Relaxed structures: PtSn

Biaxial strain was applied to PtSn in the (11-20) plane. Positive strain is tensile. The atoms and the rest of the lattice relaxed, so that the only stress is the imposed one.

PtSn (P63/mmc), relaxed in mBEEF (VASP):
{"group": "P6_3/mmc", "cell": {"a": 4.112, "c": 5.389}, "sites": [["Pt", "2a", 0, 0, 0], ["Sn", "2c", "1/3", "2/3", 0.25]]}

PtSn (P63/mmc), relaxed in revTPSS (VASP):
{"group": "P6_3/mmc", "cell": {"a": 4.127, "c": 5.447}, "sites": [["Pt", "2a", 0, 0, 0], ["Sn", "2c", "1/3", "2/3", 0.25]]}

PtSn (P63/mmc), relaxed in HSEsol+SOC (our DFT code):
{"group": "P6_3/mmc", "cell": {"a": 4.095, "c": 5.408}, "sites": [["Pt", "2a", 0, 0, 0], ["Sn", "2c", "1/3", "2/3", 0.25]]}

PtSn (P63/mmc), relaxed in WC (SIESTA):
{"group": "P6_3/mmc", "cell": {"a": 4.162, "c": 5.45}, "sites": [["Pt", "2a", 0, 0, 0], ["Sn", "2c", "1/3", "2/3", 0.25]]}

PtSn (P63/mmc), -0.8% biaxial strain in the (11-20) plane, relaxed in r2SCAN (our DFT code):
{"group": "Cmcm", "cell": {"a": 4.176, "b": 7.107, "c": 5.434}, "sites": [["Pt", "4a", 0, 0, 0], ["Sn", "4c", 0, 0.336, 0.75]]}

PtSn (P63/mmc), -0.8% biaxial strain in the (11-20) plane, relaxed in PBEsol (our DFT code):
{"group": "Cmcm", "cell": {"a": 4.164, "b": 7.084, "c": 5.399}, "sites": [["Pt", "4a", 0, 0, 0], ["Sn", "4c", 0, 0.3361, 0.75]]}

PtSn (P63/mmc), -0.8% biaxial strain in the (11-20) plane, relaxed in mBEEF (VASP):
{"group": "Cmcm", "cell": {"a": 4.156, "b": 7.065, "c": 5.346}, "sites": [["Pt", "4a", 0, 0, 0], ["Sn", "4c", 0, 0.3364, 0.75]]}

PtSn (P63/mmc), -0.8% biaxial strain in the (11-20) plane, relaxed in revTPSS (VASP):
{"group": "Cmcm", "cell": {"a": 4.17, "b": 7.092, "c": 5.404}, "sites": [["Pt", "4a", 0, 0, 0], ["Sn", "4c", 0, 0.3362, 0.75]]}

PtSn (P63/mmc), -0.8% biaxial strain in the (11-20) plane, relaxed in HSE06 (our DFT code):
{"group": "Cmcm", "cell": {"a": 4.171, "b": 7.1, "c": 5.413}, "sites": [["Pt", "4a", 0, 0, 0], ["Sn", "4c", 0, 0.3358, 0.75]]}

PtSn (P63/mmc), -0.8% biaxial strain in the (11-20) plane, relaxed in WC (SIESTA):
{"group": "Cmcm", "cell": {"a": 4.207, "b": 7.15, "c": 5.407}, "sites": [["Pt", "4a", 0, 0, 0], ["Sn", "4c", 0, 0.3364, 0.75]]}

PtSn (P63/mmc), +0.8% biaxial strain in the (11-20) plane, relaxed in r2SCAN (our DFT code):
{"group": "Cmcm", "cell": {"a": 4.096, "b": 7.221, "c": 5.521}, "sites": [["Pt", "4a", 0, 0, 0], ["Sn", "4c", 0, 0.3307, 0.25]]}

PtSn (P63/mmc), +0.8% biaxial strain in the (11-20) plane, relaxed in PBEsol (our DFT code):
{"group": "Cmcm", "cell": {"a": 4.081, "b": 7.198, "c": 5.486}, "sites": [["Pt", "4a", 0, 0, 0], ["Sn", "4c", 0, 0.3306, 0.25]]}

PtSn (P63/mmc), +0.8% biaxial strain in the (11-20) plane, relaxed in mBEEF (VASP):
{"group": "Cmcm", "cell": {"a": 4.066, "b": 7.179, "c": 5.432}, "sites": [["Pt", "4a", 0, 0, 0], ["Sn", "4c", 0, 0.3296, 0.25]]}

PtSn (P63/mmc), +0.8% biaxial strain in the (11-20) plane, relaxed in revTPSS (VASP):
{"group": "Cmcm", "cell": {"a": 4.083, "b": 7.206, "c": 5.491}, "sites": [["Pt", "4a", 0, 0, 0], ["Sn", "4c", 0, 0.3304, 0.25]]}

PtSn (P63/mmc), +0.8% biaxial strain in the (11-20) plane, relaxed in HSE06 (our DFT code):
{"group": "Cmcm", "cell": {"a": 4.088, "b": 7.215, "c": 5.5}, "sites": [["Pt", "4a", 0, 0, 0], ["Sn", "4c", 0, 0.3305, 0.25]]}

PtSn (P63/mmc), +0.8% biaxial strain in the (11-20) plane, relaxed in WC (SIESTA):
{"group": "Cmcm", "cell": {"a": 4.114, "b": 7.266, "c": 5.494}, "sites": [["Pt", "4a", 0, 0, 0], ["Sn", "4c", 0, 0.3303, 0.25]]}

PtSn (P63/mmc), +1.6% biaxial strain in the (11-20) plane, relaxed in r2SCAN (our DFT code):
{"group": "Cmcm", "cell": {"a": 4.055, "b": 7.279, "c": 5.565}, "sites": [["Pt", "4a", 0, 0, 0], ["Sn", "4c", 0, 0.3281, 0.25]]}

PtSn (P63/mmc), +1.6% biaxial strain in the (11-20) plane, relaxed in PBEsol (our DFT code):
{"group": "Cmcm", "cell": {"a": 4.039, "b": 7.256, "c": 5.529}, "sites": [["Pt", "4a", 0, 0, 0], ["Sn", "4c", 0, 0.328, 0.25]]}

PtSn (P63/mmc), +1.6% biaxial strain in the (11-20) plane, relaxed in LDA (GPAW):
{"group": "Cmcm", "cell": {"a": 4.001, "b": 7.188, "c": 5.488}, "sites": [["Pt", "4a", 0, 0, 0], ["Sn", "4c", 0, 0.328, 0.25]]}

PtSn (P63/mmc), +1.6% biaxial strain in the (11-20) plane, relaxed in mBEEF (VASP):
{"group": "Cmcm", "cell": {"a": 4.035, "b": 7.236, "c": 5.475}, "sites": [["Pt", "4a", 0, 0, 0], ["Sn", "4c", 0, 0.3282, 0.25]]}

PtSn (P63/mmc), +1.6% biaxial strain in the (11-20) plane, relaxed in revTPSS (VASP):
{"group": "Cmcm", "cell": {"a": 4.037, "b": 7.263, "c": 5.534}, "sites": [["Pt", "4a", 0, 0, 0], ["Sn", "4c", 0, 0.3275, 0.25]]}

PtSn (P63/mmc), +1.6% biaxial strain in the (11-20) plane, relaxed in HSE06 (our DFT code):
{"group": "Cmcm", "cell": {"a": 4.044, "b": 7.272, "c": 5.544}, "sites": [["Pt", "4a", 0, 0, 0], ["Sn", "4c", 0, 0.3276, 0.25]]}

PtSn (P63/mmc), +1.6% biaxial strain in the (11-20) plane, relaxed in HSEsol+SOC (our DFT code):
{"group": "Cmcm", "cell": {"a": 4.011, "b": 7.207, "c": 5.495}, "sites": [["Pt", "4a", 0, 0, 0], ["Sn", "4c", 0, 0.3279, 0.25]]}

PtSn (P63/mmc), +1.6% biaxial strain in the (11-20) plane, relaxed in WC (SIESTA):
{"group": "Cmcm", "cell": {"a": 4.067, "b": 7.323, "c": 5.538}, "sites": [["Pt", "4a", 0, 0, 0], ["Sn", "4c", 0, 0.3273, 0.25]]}

PtSn (P63/mmc), +1.6% biaxial strain in the (11-20) plane, other dimensions held, relaxed in r2SCAN (our DFT code):
{"group": "Cmcm", "cell": {"a": 4.136, "b": 7.279, "c": 5.565}, "sites": [["Pt", "4a", 0, 0, 0], ["Sn", "4c", 0, 0.331, 0.25]]}

PtSn (P63/mmc), +1.6% biaxial strain in the (11-20) plane, other dimensions held, relaxed in PBEsol (our DFT code):
{"group": "Cmcm", "cell": {"a": 4.123, "b": 7.256, "c": 5.529}, "sites": [["Pt", "4a", 0, 0, 0], ["Sn", "4c", 0, 0.331, 0.25]]}

PtSn (P63/mmc), +1.6% biaxial strain in the (11-20) plane, other dimensions held, relaxed in mBEEF (VASP):
{"group": "Cmcm", "cell": {"a": 4.112, "b": 7.236, "c": 5.475}, "sites": [["Pt", "4a", 0, 0, 0], ["Sn", "4c", 0, 0.3302, 0.25]]}

PtSn (P63/mmc), +1.6% biaxial strain in the (11-20) plane, other dimensions held, relaxed in revTPSS (VASP):
{"group": "Cmcm", "cell": {"a": 4.127, "b": 7.263, "c": 5.534}, "sites": [["Pt", "4a", 0, 0, 0], ["Sn", "4c", 0, 0.3309, 0.25]]}

PtSn (P63/mmc), +1.6% biaxial strain in the (11-20) plane, other dimensions held, relaxed in HSE06 (our DFT code):
{"group": "Cmcm", "cell": {"a": 4.133, "b": 7.272, "c": 5.544}, "sites": [["Pt", "4a", 0, 0, 0], ["Sn", "4c", 0, 0.3311, 0.25]]}

PtSn (P63/mmc), +1.6% biaxial strain in the (11-20) plane, other dimensions held, relaxed in WC (SIESTA):
{"group": "Cmcm", "cell": {"a": 4.162, "b": 7.323, "c": 5.538}, "sites": [["Pt", "4a", 0, 0, 0], ["Sn", "4c", 0, 0.3308, 0.25]]}
